Crystal record: Zn2GeSe2S2 (P-42m)

Zn2GeSe2S2 was modelled from Zn2GeS4 (I-42m) by making a 2 + 2 superlattice of S and Se (001) planes (on the ordered crystal's own axes).

How was it computed?
Quantum ESPRESSO relaxed the cell in LDA, with GBRV 1.5 ultrasoft LDA pseudopotentials, cutoffs of 45 Ry for the orbitals and 360 Ry for the density, and Gaussian smearing of 0.02 eV. That geometry also served for PBE+D3+U (VASP; U = 5 eV on Zn d). A copy was also relaxed with the machine-learned potential PET-MAD-S 1.6+D3(BJ).

Computing times, on virtual CPUs of a shared server
Method | k-points | One run
LDA (Quantum ESPRESSO) | 5×5×3 | 3.4 min on 4 CPUs
PBE+D3+U (VASP) | 5×5×3 | not given
PET-MAD-S 1.6+D3(BJ) | n/a | under 1 s on 1 CPU
One run is the wall time to compute the 14-atom cell from scratch, at fixed geometry with those k-points, plus any analysis of its bands, orbitals and charges, which differs between methods.

The formation energy's elemental references include the S8 molecule.

What does the calculation predict?
Property | Method and value
Band gap (eV) | LDA gives 1.49, PBE+D3+U gives 1.73
Formation energy (eV/atom) | LDA gives −0.567, PET-MAD-S 1.6+D3(BJ) gives −0.711
Volume per atom (Å³) | LDA gives 21.28, PET-MAD-S 1.6+D3(BJ) gives 22.36
Bulk modulus (GPa) | PET-MAD-S 1.6+D3(BJ) gives 46

In LDA the gap is direct in this ordered cell; the valence edge is mainly Se p and S p; the conduction edge is mainly Se p and Ge s.

What is known of its stability?
At 0 K, PET-MAD-S 1.6+D3(BJ) finds no imaginary vibration in a supercell of 56 atoms.

Where are the atoms?
The crystal is tetragonal (P-42m). Its primitive cell in extended XYZ format, in Å:
14
Lattice="5.4112 0 0 0 5.4112 0 0 0 10.1743" pbc="T T T"
Se 3.981 3.981 3.861
Se 1.43 1.43 3.861
Se 3.981 1.43 6.313
Se 1.43 3.981 6.313
S 1.35 1.35 9.054
S 4.062 4.062 9.054
S 1.35 4.062 1.12
S 4.062 1.35 1.12
Zn 0 2.706 2.407
Zn 2.706 0 7.767
Zn 2.706 0 2.407
Zn 0 2.706 7.767
Ge 2.706 2.706 0
Ge 0 0 5.087